Trigonal BaCdSe2O6 from first principles

BaCdSe2O6 was modelled from BaSrSe2O6 (R-3) by replacing Sr by Cd.

Structure relaxed by HSE06 in our DFT code. Relaxed separately: r2SCAN (our DFT code), the machine-learned potential SevenNet-0+D3(BJ) and r2SCAN+D3(BJ) (our DFT code).

Computing times, on virtual CPUs of a shared Intel Xeon server
Method | k-points | One run
HSE06 (our DFT code) | 4×4×4 | 2 min on 2 CPUs
r2SCAN (our DFT code) | 5×5×5 | 88 s on 1 CPU
r2SCAN+D3(BJ) (our DFT code) | 5×5×5 | 80 s on 1 CPU
SCAN+rVV10 (VASP) | 5×5×5 | not given
r2SCANh+SOC (our DFT code) | 3×3×3 | 3.2 min on 6 CPUs
SevenNet-0+D3(BJ) | n/a | under 1 s on 1 CPU
One run is the wall time to compute the 10-atom cell from scratch, at fixed geometry with those k-points, plus any analysis of its bands, orbitals and charges, which differs between methods. Semilocal runs correct the energies, forces and stresses of HSE06 (our DFT code) and r2SCANh+SOC (our DFT code) for a coarse k-mesh, and a single run's time leaves them out.

Property | Method and value
Band gap (eV) | HSE06 gives 5.40, r2SCAN gives 4.46, r2SCAN+D3(BJ) gives 4.45
Formation energy (eV/atom) | HSE06 gives −1.441, r2SCAN gives −1.556, SevenNet-0+D3(BJ) gives −1.520, r2SCAN+D3(BJ) gives −1.583
Volume per atom (Å³) | HSE06 gives 16.55, r2SCAN gives 16.40, SevenNet-0+D3(BJ) gives 16.71, r2SCAN+D3(BJ) gives 16.14
Bulk modulus (GPa) | SevenNet-0+D3(BJ) gives 57
Harmonic-mean electron mass (m_e) | r2SCAN gives 2.542, r2SCAN+D3(BJ) gives 2.394
Harmonic-mean hole mass (m_e) | r2SCAN gives 2.82, r2SCAN+D3(BJ) gives 2.66
Shear modulus (GPa) | SevenNet-0+D3(BJ) gives 19

In HSE06 the gap is indirect. Rev-vdW-DF2 in the program VASP disagrees on the harmonic-mean electron mass, giving 1.559 m_e.

At 0 K, HSE06 finds no imaginary vibration at the zone centre.

data_BaCdSe2O6
_symmetry_space_group_name_H-M 'R-3'
_symmetry_Int_Tables_number 148
_cell_length_a 5.619
_cell_length_b 5.619
_cell_length_c 18.159
_cell_angle_alpha 90
_cell_angle_beta 90
_cell_angle_gamma 120
loop_
_atom_site_label
_atom_site_fract_x
_atom_site_fract_y
_atom_site_fract_z
O1 0.0604 0.2976 0.2442
Se1 0 0 0.2043
Cd1 0 0 0.5
Ba1 0 0 0

Ba has 6 O at 2.83 Å; Cd has 6 O at 2.34 Å; Se has 3 O at 1.69 Å.